Relaxed structures: Sr2La2O5

Films of Sr2La2O5 with (001) faces were cut to different thicknesses. Each has the bulk's composition, and bare surfaces. Indices refer to the conventional cell of the ordered crystal (Cmce). The in-plane lattice was held at the bulk's, and all atoms relaxed.

Sr2La2O5 (Cmce), relaxed in PBEsol:
{"group": "Cmce", "cell": {"a": 12.175, "b": 6.755, "c": 6.794}, "sites": [["La", "8f", 0, 0.1659, 0.3343], ["O", "4a", 0, 0, 0], ["O", "16g", 0.1299, 0.1584, 0.6518], ["Sr", "8d", 0.206, 0, 0]]}

Sr2La2O5 (Cmce), relaxed in r2SCAN+D3(BJ)-ATM:
{"group": "Cmce", "cell": {"a": 12.245, "b": 6.8, "c": 6.837}, "sites": [["La", "8f", 0, 0.1667, 0.3335], ["O", "4a", 0, 0, 0], ["O", "16g", 0.1301, 0.1585, 0.652], ["Sr", "8d", 0.2063, 0, 0]]}

The (001) surface of Sr2La2O5 (Cmce), 10.2 Å film, relaxed in HSE06:
27
Lattice="6.8131 0 0 -3.4065 6.1197 0 0 0 22.0479" pbc="T T F"
La 4.275 0 6.538
O 2.719 1.658 6.661
O -0.688 4.462 6.661
O 6.46 0 7.346
Sr 0.471 2.441 7.476
Sr 3.878 3.678 7.476
O 4.45 1.575 8.764
O 1.043 4.544 8.764
La 2.367 0 8.871
La 5.731 0 9.796
O 1.051 1.562 9.917
O -2.356 4.558 9.917
O 3.407 0 11.024
Sr 3.407 2.562 11.024
Sr 0 3.557 11.024
O 5.763 1.562 12.131
O 2.356 4.558 12.131
La 1.082 0 12.252
La 4.446 0 13.177
O 2.364 1.575 13.284
O -1.043 4.544 13.284
Sr -0.471 2.441 14.572
Sr 2.935 3.678 14.572
O 0.353 0 14.702
O 4.094 1.658 15.387
O 0.688 4.462 15.387
La 2.538 0 15.51

The (001) surface of Sr2La2O5 (Cmce), 10.2 Å film, relaxed in PBEsol:
27
Lattice="6.7553 0 0 -3.3777 6.0875 0 0 0 22.0479" pbc="T T F"
La 4.265 0 6.605
O 2.673 1.637 6.725
O -0.705 4.45 6.725
O 6.44 0 7.415
Sr 0.437 2.431 7.525
Sr 3.815 3.657 7.525
O 4.438 1.572 8.766
O 1.06 4.516 8.766
La 2.334 0 8.85
La 5.688 0 9.839
O 1.052 1.565 9.936
O -2.326 4.522 9.936
O 3.378 0 11.024
Sr 3.378 2.532 11.024
Sr 0 3.556 11.024
O 5.703 1.565 12.112
O 2.326 4.522 12.112
La 1.067 0 12.209
La 4.421 0 13.198
O 2.318 1.572 13.282
O -1.06 4.516 13.282
Sr -0.437 2.431 14.522
Sr 2.94 3.657 14.522
O 0.315 0 14.633
O 4.083 1.637 15.323
O 0.705 4.45 15.323
La 2.491 0 15.443

The (001) surface of Sr2La2O5 (Cmce), 10.2 Å film, relaxed in r2SCAN:
27
Lattice="6.8219 0 0 -3.411 6.1385 0 0 0 22.0479" pbc="T T F"
La 4.294 0 6.533
O 2.706 1.649 6.685
O -0.705 4.49 6.685
O 6.481 0 7.351
Sr 0.44 2.447 7.497
Sr 3.851 3.691 7.497
La 2.362 0 8.847
O 4.485 1.598 8.76
O 1.074 4.541 8.76
La 5.737 0 9.813
O 1.058 1.571 9.918
O -2.353 4.567 9.918
O 3.411 0 11.024
Sr 3.411 2.564 11.024
Sr 0 3.575 11.024
O 5.764 1.571 12.13
O 2.353 4.567 12.13
La 1.085 0 12.235
La 4.46 0 13.201
O 2.337 1.598 13.288
O -1.074 4.541 13.288
Sr -0.44 2.447 14.551
Sr 2.971 3.691 14.551
O 0.341 0 14.697
O 4.116 1.649 15.363
O 0.705 4.49 15.363
La 2.527 0 15.515

The (001) surface of Sr2La2O5 (Cmce), 10.2 Å film, relaxed in r2SCAN+D3(BJ)-ATM:
27
Lattice="6.8003 0 0 -3.4001 6.1225 0 0 0 22.0479" pbc="T T F"
La 4.287 0 6.54
O 2.693 1.643 6.692
O -0.707 4.48 6.692
O 6.471 0 7.362
Sr 0.427 2.442 7.508
Sr 3.828 3.681 7.508
La 2.351 0 8.841
O 4.477 1.597 8.76
O 1.077 4.525 8.76
La 5.718 0 9.822
O 1.057 1.57 9.923
O -2.343 4.553 9.923
O 3.4 0 11.024
Sr 3.4 2.556 11.024
Sr 0 3.567 11.024
O 5.744 1.57 12.125
O 2.343 4.553 12.125
La 1.082 0 12.226
La 4.449 0 13.206
O 2.323 1.597 13.288
O -1.077 4.525 13.288
Sr -0.427 2.442 14.54
Sr 2.973 3.681 14.54
O 0.329 0 14.686
O 4.107 1.643 15.356
O 0.707 4.48 15.356
La 2.513 0 15.508

The (001) surface of Sr2La2O5 (Cmce), 13.6 Å film, relaxed in HSE06:
36
Lattice="6.8131 0 0 -3.4065 6.1197 0 0 0 25.4453" pbc="T T F"
La 4.22 0 6.53
O 2.662 1.667 6.629
O -0.745 4.453 6.629
O 6.408 0 7.333
Sr 0.42 2.439 7.443
Sr 3.826 3.681 7.443
O 4.364 1.56 8.747
O 0.957 4.56 8.747
La 2.298 0 8.842
La 5.661 0 9.807
O 0.999 1.565 9.898
O -2.407 4.555 9.898
O 3.298 0 11.045
Sr 3.367 2.549 10.969
Sr -0.039 3.571 10.969
O 5.669 1.585 12.027
O 2.263 4.535 12.027
La 1.065 0 12.208
La 4.471 0 13.237
O 2.263 1.585 13.418
O -1.144 4.535 13.418
O 6.704 0 14.4
Sr -0.039 2.549 14.476
Sr 3.367 3.571 14.476
O 4.406 1.565 15.547
O 0.999 4.555 15.547
La 2.254 0 15.639
La 5.705 0 16.603
O 0.957 1.56 16.699
O -2.449 4.56 16.699
Sr 3.826 2.439 18.002
Sr 0.42 3.681 18.002
O 3.001 0 18.112
O -0.745 1.667 18.816
O 2.662 4.453 18.816
La 0.813 0 18.915

The (001) surface of Sr2La2O5 (Cmce), 13.6 Å film, relaxed in PBEsol:
36
Lattice="6.7553 0 0 -3.3777 6.0875 0 0 0 25.4453" pbc="T T F"
La 4.209 0 6.609
O 2.613 1.643 6.714
O -0.765 4.445 6.714
O 6.384 0 7.416
Sr 0.38 2.429 7.514
Sr 3.758 3.658 7.514
La 2.267 0 8.837
O 4.361 1.562 8.764
O 0.984 4.525 8.764
La 5.619 0 9.862
O 0.999 1.565 9.936
O -2.378 4.522 9.936
O 3.286 0 11.046
Sr 3.329 2.523 10.992
Sr -0.049 3.564 10.992
O 5.622 1.582 12.049
O 2.245 4.505 12.049
La 1.046 0 12.189
La 4.424 0 13.256
O 2.245 1.582 13.397
O -1.133 4.505 13.397
O 6.664 0 14.399
Sr -0.049 2.523 14.453
Sr 3.329 3.564 14.453
O 4.377 1.565 15.509
O 0.999 4.522 15.509
La 2.242 0 15.584
La 5.645 0 16.608
O 0.984 1.562 16.681
O -2.394 4.525 16.681
Sr 3.758 2.429 17.931
Sr 0.38 3.658 17.931
O 3.006 0 18.029
O -0.765 1.643 18.731
O 2.613 4.445 18.731
La 0.832 0 18.836

The (001) surface of Sr2La2O5 (Cmce), 13.6 Å film, relaxed in r2SCAN:
36
Lattice="6.8219 0 0 -3.411 6.1385 0 0 0 25.4453" pbc="T T F"
La 4.24 0 6.526
O 2.645 1.655 6.657
O -0.766 4.483 6.657
O 6.43 0 7.34
Sr 0.383 2.447 7.468
Sr 3.794 3.692 7.468
O 4.407 1.584 8.737
O 0.996 4.554 8.737
La 2.293 0 8.816
La 5.667 0 9.82
O 1.007 1.573 9.903
O -2.404 4.565 9.903
O 3.317 0 11.031
Sr 3.366 2.551 10.975
Sr -0.045 3.588 10.975
O 5.678 1.597 12.044
O 2.267 4.542 12.044
La 1.065 0 12.195
La 4.476 0 13.251
O 2.267 1.597 13.401
O -1.144 4.542 13.401
O 6.728 0 14.414
Sr -0.045 2.551 14.47
Sr 3.366 3.588 14.47
O 4.418 1.573 15.542
O 1.007 4.565 15.542
La 2.256 0 15.626
La 5.704 0 16.63
O 0.996 1.584 16.709
O -2.414 4.554 16.709
Sr 3.794 2.447 17.978
Sr 0.383 3.692 17.978
O 3.019 0 18.106
O -0.766 1.655 18.789
O 2.645 4.483 18.789
La 0.83 0 18.92

The (001) surface of Sr2La2O5 (Cmce), 13.6 Å film, relaxed in r2SCAN+D3(BJ)-ATM:
36
Lattice="6.8003 0 0 -3.4001 6.1225 0 0 0 25.4453" pbc="T T F"
La 4.233 0 6.538
O 2.632 1.647 6.672
O -0.768 4.475 6.672
O 6.419 0 7.357
Sr 0.369 2.441 7.487
Sr 3.769 3.681 7.487
O 4.403 1.586 8.741
O 1.003 4.537 8.741
La 2.282 0 8.816
La 5.649 0 9.833
O 1.005 1.571 9.915
O -2.395 4.552 9.915
O 3.311 0 11.032
Sr 3.354 2.543 10.983
Sr -0.047 3.579 10.983
O 5.662 1.595 12.051
O 2.262 4.527 12.051
La 1.058 0 12.19
La 4.459 0 13.255
O 2.262 1.595 13.395
O -1.138 4.527 13.395
O 6.711 0 14.414
Sr -0.047 2.543 14.462
Sr 3.354 3.579 14.462
O 4.405 1.571 15.531
O 1.005 4.552 15.531
La 2.248 0 15.612
La 5.682 0 16.629
O 1.003 1.586 16.704
O -2.397 4.537 16.704
Sr 3.769 2.441 17.958
Sr 0.369 3.681 17.958
O 3.019 0 18.088
O -0.768 1.647 18.774
O 2.632 4.475 18.774
La 0.833 0 18.908
